LaYIr2Zn (Pmmm)

This crystal was derived from La2Ir2Zn (Immm) by making a 1 + 1 superlattice of La and Y (100) planes (on the ordered crystal's own axes).

r2SCAN: meta-GGA DFT (VASP), gave the structure
PBEsol: plane-wave DFT (Quantum ESPRESSO), relaxed for itself
SevenNet-0: machine-learned potential, relaxed for itself
TASK: meta-GGA DFT (VASP), at the r2SCAN geometry

Computing times, on virtual CPUs of a shared Intel Xeon server
Method | k-points | One run
r2SCAN (VASP) | 7×6×4 | not given
r2SCAN (GPAW) | 7×6×4 | 44 min on 8 CPUs
PBEsol (Quantum ESPRESSO) | 7×6×4 | not given
TASK (VASP) | 7×6×4 | not given
SevenNet-0 | n/a | under 1 s on 1 CPU
One run is the wall time to compute the 10-atom cell from scratch, at fixed geometry with those k-points, plus any analysis of its bands, orbitals and charges, which differs between methods.

TASK is a meta-GGA for band gaps, whose exchange depends strongly on the kinetic energy density, with LDA correlation. The density of states is a broadened average over interpolated bands, and can be 20% or more from the value at the Fermi level itself.

data_LaYIr2Zn
_symmetry_space_group_name_H-M 'Pmmm'
_symmetry_Int_Tables_number 47
_cell_length_a 4.212
_cell_length_b 5.898
_cell_length_c 8.456
_cell_angle_alpha 90
_cell_angle_beta 90
_cell_angle_gamma 90
loop_
_atom_site_label
_atom_site_fract_x
_atom_site_fract_y
_atom_site_fract_z
Zn1 0 0.5 0.5
Zn2 0.5 0 0
Y1 0 0 0.3031
La1 0.5 0.5 0.1997
Ir1 0 0.2546 0
Ir2 0.5 0.2341 0.5

At 0 K, SevenNet-0 finds no imaginary vibration in a supercell of 40 atoms.

Property | r2SCAN | PBEsol | SevenNet-0 | TASK
Formation energy (eV/atom) | −0.794 | −0.655 | −0.710 | n/a
Volume per atom (Å³) | 21.01 | 20.40 | 21.49 | n/a
Bulk modulus (GPa) | n/a | n/a | 106 | n/a
Density of states within 0.4 eV of E_F (states/eV per atom) | 0.55 | 0.60 | n/a | 0.50

It has no band gap in r2SCAN.